Computed properties of Mg3Y3PtAgAl (P-6)

This crystal was modelled from Mg3Y3PtCuAl (P-6) by replacing Cu by Ag.

The geometry is from PBEsol (VASP, 500 eV cutoff) under symmetry constraints. Values from the machine-learned potential MACE-MPA-0 follow a separate relaxation.

Computing times, on virtual CPUs of a shared Intel Xeon server
Method | k-points | One run
PBEsol (VASP) | 5×5×8 | 3.4 min on 1 CPU
r2SCAN-L (VASP) | 5×5×8 | 22 min on 16 CPUs
MACE-MPA-0 | n/a | under 1 s on 1 CPU
One run is the wall time to compute the 9-atom cell from scratch, at fixed geometry with those k-points, plus any analysis of its bands, orbitals and charges, which differs between methods.

In a related crystal, the density of states at E_F still moved on a denser k-mesh. Optical values are for the mean permittivity over polarisations, from direct transitions, broadened by 0.1 eV or more, and lack excitons, local fields and phonons. They have a k-mesh of their own (8×8×12), which can leave them a few per cent off. Free electrons have Gaussian fillings of 0.2 eV here, and an assumed damping of 0.1 eV. In tests on known metals, the reflectance of orange or red light was typically 5 points off, but up to 30 in coloured ones such as copper and gold. In tests on known crystals, the index and extinction at 193 nm were typically 0.1 off, and at times 0.6. The density of states is a broadened average over interpolated bands, and can be 20% or more from the value at the Fermi level itself.

Property | PBEsol | MACE-MPA-0
Formation energy (eV/atom) | −0.525 | −0.540
Volume per atom (Å³) | 22.26 | 23.14
Reflectance at 589 nm (%) | 61.1 | n/a
Refractive index at 589 nm | 2.27 | n/a
Extinction coefficient at 193 nm | 1.94 | n/a
Bulk modulus (GPa) | n/a | 60
Density of states at E_F (states/eV per atom) | 0.78 | n/a

It has no band gap in PBEsol.

At 0 K, MACE-MPA-0 finds no imaginary vibration in a supercell of 18 atoms.

The crystal is hexagonal (P-6). Its primitive cell in extended XYZ format, in Å:
9
Lattice="7.8054 0 0 -3.9027 6.7597 0 0 0 3.7977" pbc="T T T"
Mg -1.994 4.462 1.899
Mg 0.959 6.256 1.899
Mg 1.035 2.802 1.899
Al 3.903 2.253 1.899
Ag 0 4.506 0
Y 2.143 0.431 0
Y 3.204 4.688 0
Y 6.361 1.641 0
Pt 0 0 1.899